Relaxed structures: Mg2CdZn5O8

One point defect at a time was put into Mg2CdZn5O8: Mg-on-Zn antisite (site 2 of 5); Cd interstitial. The perfect cell has 48 atoms. Its lattice was held, and the atoms relaxed.

Mg2CdZn5O8 (R3m), relaxed in HSE06:
{"group": "R3m", "cell": {"a": 3.262, "c": 64.586}, "sites": [["Cd", "3a", 0, 0, 0.3759], ["Mg", "3a", 0, 0, 0.2488], ["Mg", "3a", 0, 0, 0.6227], ["O", "3a", 0, 0, 0.0271], ["O", "3a", 0, 0, 0.1579], ["O", "3a", 0, 0, 0.2793], ["O", "3a", 0, 0, 0.4099], ["O", "3a", 0, 0, 0.5318], ["O", "3a", 0, 0, 0.6532], ["O", "3a", 0, 0, 0.7839], ["O", "3a", 0, 0, 0.9058], ["Zn", "3a", 0, 0, 0.1273], ["Zn", "3a", 0, 0, 0.5012], ["Zn", "3a", 0, 0, 0.7534], ["Zn", "3a", 0, 0, 0.8753], ["Zn", "3a", 0, 0, 0.9968]]}

Mg2CdZn5O8 (R3m), relaxed in r2SCAN+D3(BJ)-ATM:
{"group": "R3m", "cell": {"a": 3.243, "c": 64.352}, "sites": [["Cd", "3a", 0, 0, 0.6239], ["Mg", "3a", 0, 0, 0.3774], ["Mg", "3a", 0, 0, 0.7515], ["O", "3a", 0, 0, 0.0944], ["O", "3a", 0, 0, 0.2159], ["O", "3a", 0, 0, 0.3469], ["O", "3a", 0, 0, 0.4683], ["O", "3a", 0, 0, 0.5897], ["O", "3a", 0, 0, 0.7209], ["O", "3a", 0, 0, 0.8421], ["O", "3a", 0, 0, 0.9732], ["Zn", "3a", 0, 0, 0.0033], ["Zn", "3a", 0, 0, 0.1249], ["Zn", "3a", 0, 0, 0.2464], ["Zn", "3a", 0, 0, 0.4988], ["Zn", "3a", 0, 0, 0.8726]]}

A neutral Mg-on-Zn antisite (site 2 of 5) in Mg2CdZn5O8 (R3m), 48-atom cell, relaxed in HSE06:
48
Lattice="0 5.6495 0 4.8926 2.8247 0 -1.6309 -0.9416 -21.5285" pbc="T T T"
Zn 0 1.883 -21.323
Zn 3.262 1.883 -21.322
Zn 1.631 4.708 -21.323
O 1.631 0.942 -20.657
O 0.001 3.767 -20.657
O 3.262 3.767 -20.657
Mg 1.631 0.942 -18.691
Mg 0.001 3.766 -18.691
Mg 3.262 3.767 -18.691
O 0 0 -18.039
O 1.632 2.825 -18.039
O 3.262 5.65 -18.039
Mg -0.005 -0.003 -16.068
Mg 1.636 2.822 -16.068
Mg 3.262 5.655 -16.068
O 0 1.883 -15.444
O 3.262 1.883 -15.42
O 1.631 4.708 -15.444
Zn 0 1.883 -13.468
Mg 3.262 1.883 -13.456
Zn 1.631 4.708 -13.468
O 1.639 0.946 -12.818
O -0.008 3.771 -12.818
O 3.262 3.757 -12.818
Zn 1.625 0.938 -10.846
Zn 0.006 3.763 -10.846
Zn 3.261 3.773 -10.846
O -0.003 -0.002 -10.195
O 1.633 2.823 -10.195
O 3.261 5.652 -10.195
Zn -0.001 -0.001 -8.221
Zn 1.631 2.824 -8.221
Zn 3.261 5.65 -8.221
O 0 1.883 -7.574
O 3.261 1.883 -7.572
O 1.63 4.708 -7.574
Zn 0 1.883 -5.599
Zn 3.261 1.883 -5.598
Zn 1.631 4.708 -5.599
O 1.63 0.941 -4.949
O 0 3.766 -4.949
O 3.261 3.766 -4.949
Cd 1.631 0.942 -2.748
Cd 0 3.767 -2.748
Cd 3.262 3.767 -2.748
O 0 0 -1.749
O 1.631 2.825 -1.749
O 3.262 5.65 -1.749

A neutral Mg-on-Zn antisite (site 2 of 5) in Mg2CdZn5O8 (R3m), 48-atom cell, relaxed in PBEsol:
48
Lattice="0 5.631 0 4.8766 2.8155 0 -1.6255 -0.9385 -21.4688" pbc="T T T"
Zn 0.001 1.877 -21.273
Zn 3.252 1.877 -21.273
Zn 1.626 4.693 -21.273
O 1.626 0.939 -20.616
O 0.001 3.754 -20.616
O 3.252 3.754 -20.616
Mg 1.626 0.939 -18.643
Mg 0.001 3.754 -18.643
Mg 3.251 3.754 -18.643
O 0 0 -17.985
O 1.626 2.816 -17.985
O 3.251 5.631 -17.985
Mg -0.005 -0.003 -16.009
Mg 1.631 2.812 -16.009
Mg 3.251 5.637 -16.009
O 0 1.877 -15.383
O 3.251 1.877 -15.361
O 1.626 4.693 -15.383
Zn 0 1.877 -13.415
Mg 3.251 1.877 -13.395
Zn 1.625 4.692 -13.415
O 1.624 0.938 -12.766
O 0.001 3.753 -12.766
O 3.251 3.755 -12.766
Zn 1.616 0.933 -10.803
Zn 0.009 3.749 -10.803
Zn 3.251 3.764 -10.803
O -0.005 -0.003 -10.162
O 1.63 2.813 -10.162
O 3.251 5.636 -10.162
Zn -0.002 -0.001 -8.196
Zn 1.626 2.815 -8.196
Zn 3.251 5.632 -8.196
O -0.001 1.877 -7.56
O 3.251 1.877 -7.557
O 1.625 4.692 -7.56
Zn 0 1.877 -5.593
Zn 3.251 1.877 -5.591
Zn 1.625 4.692 -5.593
O 1.625 0.938 -4.957
O 0 3.753 -4.957
O 3.251 3.754 -4.957
Cd 1.626 0.939 -2.764
Cd 0.001 3.754 -2.764
Cd 3.252 3.755 -2.764
O 0.001 0 -1.741
O 1.626 2.816 -1.742
O 3.252 5.632 -1.742

A neutral Mg-on-Zn antisite (site 2 of 5) in Mg2CdZn5O8 (R3m), 48-atom cell, relaxed in r2SCAN:
48
Lattice="0 5.6321 0 4.8776 2.8161 0 -1.6259 -0.9387 -21.4972" pbc="T T T"
Zn 0 1.878 -21.289
Zn 3.252 1.878 -21.289
Zn 1.626 4.694 -21.289
O 1.626 0.939 -20.626
O 0 3.755 -20.626
O 3.252 3.755 -20.626
Mg 1.626 0.939 -18.66
Mg 0 3.755 -18.66
Mg 3.252 3.755 -18.66
O 0 0 -18.005
O 1.626 2.816 -18.005
O 3.252 5.633 -18.005
Mg -0.005 -0.003 -16.034
Mg 1.631 2.813 -16.034
Mg 3.252 5.638 -16.034
O 0 1.877 -15.41
O 3.252 1.877 -15.387
O 1.626 4.693 -15.41
Zn 0 1.877 -13.439
Mg 3.252 1.877 -13.426
Zn 1.626 4.693 -13.439
O 1.631 0.942 -12.791
O 3.252 3.749 -12.791
O -0.005 3.758 -12.791
Zn 1.618 0.934 -10.826
Zn 0.007 3.75 -10.826
Zn 3.252 3.763 -10.826
O -0.004 -0.002 -10.181
O 1.629 2.814 -10.181
O 3.252 5.636 -10.181
Zn -0.001 -0.001 -8.214
Zn 1.627 2.815 -8.214
Zn 3.251 5.633 -8.214
O 0 1.877 -7.574
O 3.251 1.877 -7.571
O 1.626 4.693 -7.574
Zn 0 1.877 -5.606
Zn 3.252 1.877 -5.604
Zn 1.626 4.693 -5.606
O 1.625 0.938 -4.964
O 0 3.754 -4.964
O 3.252 3.755 -4.964
Cd 1.626 0.939 -2.761
Cd 0 3.755 -2.761
Cd 3.252 3.755 -2.761
O 0 0 -1.733
O 1.626 2.816 -1.733
O 3.252 5.632 -1.733

A neutral Mg-on-Zn antisite (site 2 of 5) in Mg2CdZn5O8 (R3m), 48-atom cell, relaxed in r2SCAN+D3(BJ)-ATM:
48
Lattice="0 5.6176 0 4.865 2.8088 0 -1.6217 -0.9363 -21.4505" pbc="T T T"
Zn 0 1.873 -21.24
Zn 3.243 1.873 -21.24
Zn 1.622 4.681 -21.24
O 1.622 0.936 -20.579
O 0 3.745 -20.579
O 3.243 3.745 -20.579
Mg 1.621 0.936 -18.618
Mg 0 3.745 -18.618
Mg 3.243 3.745 -18.618
O 0 0 -17.965
O 1.622 2.809 -17.965
O 3.243 5.618 -17.965
Mg -0.005 -0.003 -16
Mg 1.627 2.806 -16
Mg 3.243 5.624 -16
O 0 1.873 -15.377
O 3.243 1.873 -15.354
O 1.622 4.681 -15.377
Zn 0 1.873 -13.411
Mg 3.243 1.873 -13.398
Zn 1.622 4.681 -13.411
O 1.627 0.939 -12.765
O -0.005 3.748 -12.765
O 3.243 3.739 -12.765
Zn 1.614 0.932 -10.804
Zn 0.007 3.741 -10.804
Zn 3.243 3.754 -10.804
O -0.003 -0.002 -10.16
O 1.625 2.807 -10.16
O 3.243 5.621 -10.16
Zn -0.001 0 -8.198
Zn 1.623 2.808 -8.198
Zn 3.243 5.619 -8.198
O 0 1.873 -7.558
O 3.243 1.873 -7.556
O 1.622 4.681 -7.558
Zn 0 1.873 -5.595
Zn 3.243 1.873 -5.593
Zn 1.622 4.681 -5.595
O 1.621 0.936 -4.954
O 0 3.745 -4.954
O 3.243 3.745 -4.954
Cd 1.621 0.936 -2.756
Cd 0 3.745 -2.756
Cd 3.243 3.745 -2.756
O 0 0 -1.726
O 1.622 2.809 -1.726
O 3.243 5.618 -1.726

A neutral Cd interstitial in Mg2CdZn5O8 (R3m), 48-atom cell, relaxed in HSE06:
49
Lattice="0 5.6495 0 4.8926 2.8247 0 -1.6309 -0.9416 -21.5285" pbc="T T T"
Zn 1.316 4.557 -21.264
Zn 2.973 7.336 -21.264
Zn 0.212 2.006 -20.725
O -1.477 1.03 -20.543
O -0.336 3.869 -20.396
O 1.552 6.249 -20.396
Mg 3.222 3.743 -18.592
Mg -0.125 3.79 -18.472
Mg 1.589 6.471 -18.472
O 1.556 2.782 -18.038
O -0.083 -0.009 -17.866
O 3.212 5.582 -17.866
Mg 1.585 2.798 -16.032
Mg -0.059 -0.017 -15.93
Mg 3.218 5.606 -15.93
O -0.025 1.869 -15.398
O 3.197 1.857 -15.414
O 1.575 4.665 -15.414
Zn -0.015 1.874 -13.438
Zn 3.223 1.872 -13.45
Zn 1.602 4.68 -13.45
O -0.034 3.758 -12.856
O 3.24 3.754 -12.857
O 1.606 6.565 -12.856
Zn -0.003 3.77 -10.892
Zn 3.26 3.765 -10.888
Zn 1.632 6.586 -10.892
O 0.001 0.002 -10.308
O 1.626 2.822 -10.316
O 3.264 5.649 -10.308
Zn 1.639 2.829 -8.35
Zn 0.036 5.664 -8.343
Zn 3.293 5.674 -8.343
O 3.286 1.914 -7.776
O 1.67 4.713 -7.776
O 0.014 1.891 -7.744
Zn 0.013 1.891 -5.768
Zn 3.311 1.967 -5.816
Zn 1.728 4.709 -5.816
O 0.039 3.813 -5.291
O 1.691 6.602 -5.291
O 3.312 3.795 -5.073
Cd 1.873 1.19 -3.168
Cd 0.336 3.852 -3.168
Cd 3.109 3.678 -2.734
O 0.249 5.723 -2.124
O 3.45 5.829 -2.124
Cd 0.354 2.088 -1.147
O 3.113 3.68 -0.493

A neutral Cd interstitial in Mg2CdZn5O8 (R3m), 48-atom cell, relaxed in PBEsol:
49
Lattice="0 5.631 0 4.8766 2.8155 0 -1.6255 -0.9385 -21.4688" pbc="T T T"
Zn 1.307 4.532 -21.28
Zn 2.953 7.312 -21.28
Zn 0.189 1.986 -20.663
O -1.532 0.993 -20.509
O -0.348 3.851 -20.377
O 1.535 6.219 -20.377
Mg 3.193 3.72 -18.551
Mg -0.132 3.771 -18.443
Mg 1.574 6.446 -18.443
O 1.537 2.764 -17.987
O -0.094 -0.014 -17.82
O 3.192 5.556 -17.82
Mg 1.57 2.783 -15.979
Mg -0.066 -0.022 -15.876
Mg 3.199 5.584 -15.876
O 3.177 1.847 -15.355
O 1.562 4.644 -15.355
O -0.033 1.858 -15.336
Zn -0.019 1.866 -13.385
Zn 3.208 1.864 -13.399
Zn 1.593 4.661 -13.399
O -0.039 3.744 -12.805
O 3.226 3.739 -12.805
O 1.597 6.541 -12.805
Zn -0.001 3.759 -10.849
Zn 3.252 3.754 -10.844
Zn 1.629 6.566 -10.849
O 0.002 0.003 -10.267
O 1.622 2.813 -10.276
O 3.255 5.632 -10.267
Zn 1.639 2.823 -8.318
Zn 0.045 5.649 -8.309
Zn 3.289 5.661 -8.309
O 0.02 1.888 -7.713
O 3.281 1.913 -7.745
O 1.672 4.701 -7.745
Zn 3.307 1.968 -5.793
Zn 1.732 4.696 -5.793
Zn 0.027 1.893 -5.747
O 0.045 3.805 -5.277
O 1.692 6.583 -5.277
O 3.315 3.791 -5.051
Cd 1.898 1.214 -3.157
Cd 0.375 3.852 -3.157
Cd 3.151 3.696 -2.766
O 0.279 5.701 -2.076
O 3.451 5.838 -2.076
Cd 0.417 2.118 -1.15
O 3.03 3.627 -0.562

A neutral Cd interstitial in Mg2CdZn5O8 (R3m), 48-atom cell, relaxed in r2SCAN:
49
Lattice="0 5.6321 0 4.8776 2.8161 0 -1.6259 -0.9387 -21.4972" pbc="T T T"
Zn 1.305 4.527 -21.288
Zn 2.947 7.315 -21.288
Zn 0.194 1.989 -20.662
O -1.525 0.997 -20.524
O -0.355 3.851 -20.384
O 1.532 6.216 -20.384
Mg 3.189 3.719 -18.571
Mg -0.14 3.773 -18.458
Mg 1.572 6.441 -18.458
O 1.532 2.762 -18.011
O -0.099 -0.015 -17.84
O 3.189 5.554 -17.84
Mg 1.566 2.781 -16.005
Mg -0.071 -0.023 -15.902
Mg 3.196 5.582 -15.902
O 3.174 1.844 -15.382
O -0.037 1.856 -15.363
O 1.558 4.642 -15.382
Zn -0.022 1.865 -13.408
Zn 3.205 1.863 -13.423
Zn 1.59 4.66 -13.423
O -0.042 3.743 -12.828
O 3.223 3.738 -12.828
O 1.595 6.54 -12.828
Zn -0.003 3.76 -10.871
Zn 3.251 3.754 -10.866
Zn 1.629 6.566 -10.871
O 0.001 0.002 -10.287
O 1.621 2.813 -10.297
O 3.254 5.632 -10.287
Zn 1.638 2.823 -8.338
Zn 0.045 5.65 -8.329
Zn 3.29 5.662 -8.329
O 3.281 1.914 -7.764
O 1.672 4.701 -7.764
O 0.019 1.889 -7.73
Zn 0.029 1.894 -5.762
Zn 3.31 1.97 -5.812
Zn 1.735 4.697 -5.812
O 0.046 3.809 -5.291
O 1.696 6.584 -5.291
O 3.318 3.793 -5.064
Cd 1.911 1.213 -3.164
Cd 0.38 3.865 -3.164
Cd 3.154 3.699 -2.753
O 0.293 5.717 -2.069
O 3.471 5.844 -2.069
Cd 0.44 2.131 -1.139
O 3.031 3.627 -0.537

A neutral Cd interstitial in Mg2CdZn5O8 (R3m), 48-atom cell, relaxed in r2SCAN+D3(BJ)-ATM:
49
Lattice="0 5.6176 0 4.865 2.8088 0 -1.6217 -0.9363 -21.4505" pbc="T T T"
Zn 2.883 1.696 -21.312
Zn 1.289 4.458 -21.312
O 3.224 3.734 -20.552
Zn 0.173 1.972 -20.467
O -0.383 3.82 -20.337
O 1.495 6.184 -20.337
Mg 3.13 3.68 -18.574
Mg -0.175 3.762 -18.417
Mg 1.549 6.394 -18.417
O 1.488 2.732 -17.98
O -0.14 -0.017 -17.813
O 3.158 5.505 -17.813
Mg 1.536 2.76 -15.98
Mg -0.101 -0.033 -15.878
Mg 3.165 5.547 -15.878
O 3.14 1.821 -15.362
O 1.526 4.618 -15.362
O -0.06 1.838 -15.332
Zn 3.182 1.848 -13.404
Zn -0.035 1.852 -13.382
Zn 1.57 4.64 -13.404
O -0.058 3.727 -12.805
O 3.199 3.72 -12.808
O 1.577 6.513 -12.805
Zn -0.005 3.751 -10.85
Zn 1.625 6.546 -10.85
Zn 3.241 3.744 -10.848
O 0 0.003 -10.264
O 1.615 2.805 -10.279
O 3.246 5.616 -10.264
Zn 1.646 2.823 -8.324
Zn 0.057 5.646 -8.307
Zn 3.296 5.652 -8.307
O 0.035 1.893 -7.704
O 3.284 1.916 -7.747
O 1.679 4.695 -7.747
Zn 3.319 1.982 -5.799
Zn 1.755 4.692 -5.799
Zn 0.071 1.913 -5.735
O 0.062 3.822 -5.262
O 1.719 6.569 -5.262
O 3.346 3.804 -5.056
Cd 2.028 1.208 -3.143
Cd 0.438 3.961 -3.143
Cd 3.275 3.763 -2.765
O 0.365 5.775 -1.932
O 3.562 5.855 -1.932
Cd 0.682 2.266 -1.125
O 2.787 3.482 -0.642
